Computed properties of CoMgSb (F-43m)

CoMgSb was derived from CoZnSb (F-43m) by replacing Zn by Mg.

We optimised the atoms and lattice with plane-wave r2SCAN in our DFT code, keeping the symmetry. For comparison we relaxed it with the hybrid HSE06 (our DFT code).

Computing times, on virtual CPUs of a shared AMD EPYC server
Method | k-points | One run
r2SCAN (our DFT code) | 12×12×12 | 36 s on 1 CPU
MS1 (VASP) | 12×12×12 | not given
MS2 (GPAW) | 12×12×12 | not given
HSE06 (our DFT code) | 10×10×10 | 40 s on 4 CPUs
HISS (our DFT code) | 10×10×10 | 36 s on 4 CPUs
PBEsol+DMFT (w2dynamics) | 18×18×18 | not given
One run is the wall time to compute the 3-atom cell from scratch, at fixed geometry with those k-points, plus any analysis of its bands, orbitals and charges, which differs between methods. DMFT's k-points and times are for primitive cells, which can have fewer atoms, and one run covers its bands and all the iterations of its loop.

The properties listed below are for a state with no moment on Co. The plasma energy is the unscreened one, from the bands' slopes on the Fermi surface, which was sampled on a fine grid of its own, and not on the k-mesh. It is not the plasmon's energy, which is shifted by transitions between bands. Among metals that have been measured, Drude fits to optical data mostly come within 10% of such values for simple and noble metals. They are up to about 40% lower for transition metals and their compounds, and lower still for strongly correlated ones. The resistivity is only the part that phonons cause in a perfect, ordered crystal, by the Boltzmann equation with harmonic phonons and no thermal expansion. In tests, half of 74 compounds measured 1.1 to 2 times r2SCAN's value, or 1.2 to 2.1 times PBEsol's, in part from their defects. A quarter measured more, carbides often several times as much, and a few about a third less than was computed. HSE06 tends to make a metal's bands too wide and its moments too large, so a GGA is often nearer to measurement.

The crystal is cubic (F-43m). Its primitive cell in extended XYZ format, in Å:
3
Lattice="0 3.0018 3.0018 3.0018 0 3.0018 3.0018 3.0018 0" pbc="T T T"
Co 0 0 0
Mg 4.503 4.503 4.503
Sb 1.501 1.501 1.501

Property | Method and value
Formation energy (eV/atom) | r2SCAN gives −0.109, HSE06 gives 0.013
Volume per atom (Å³) | r2SCAN gives 18.03, HSE06 gives 17.78
Resistivity from phonons at 300 K (mean over directions), in μΩ cm | r2SCAN gives 14.1
Drude plasma energy (mean over directions), in eV | r2SCAN gives 5.41

It has no band gap in r2SCAN, and the states at the Fermi level are mainly Co d and Sb p. It has none in HSE06 or HISS either. Dynamical mean-field theory (PBEsol+DMFT in w2dynamics; U = 7.3 eV and J = 0.88 eV on Co d; a static U of 2 eV on Sb p) describes the paramagnet at 600 K. Such results depend on U and J, and some true Mott insulators stay metals. The paramagnet is a Fermi liquid. It has a mass enhancement of 1.5 and no large unscreened d moment.

At 0 K, r2SCAN finds no imaginary vibration in a supercell of 192 atoms.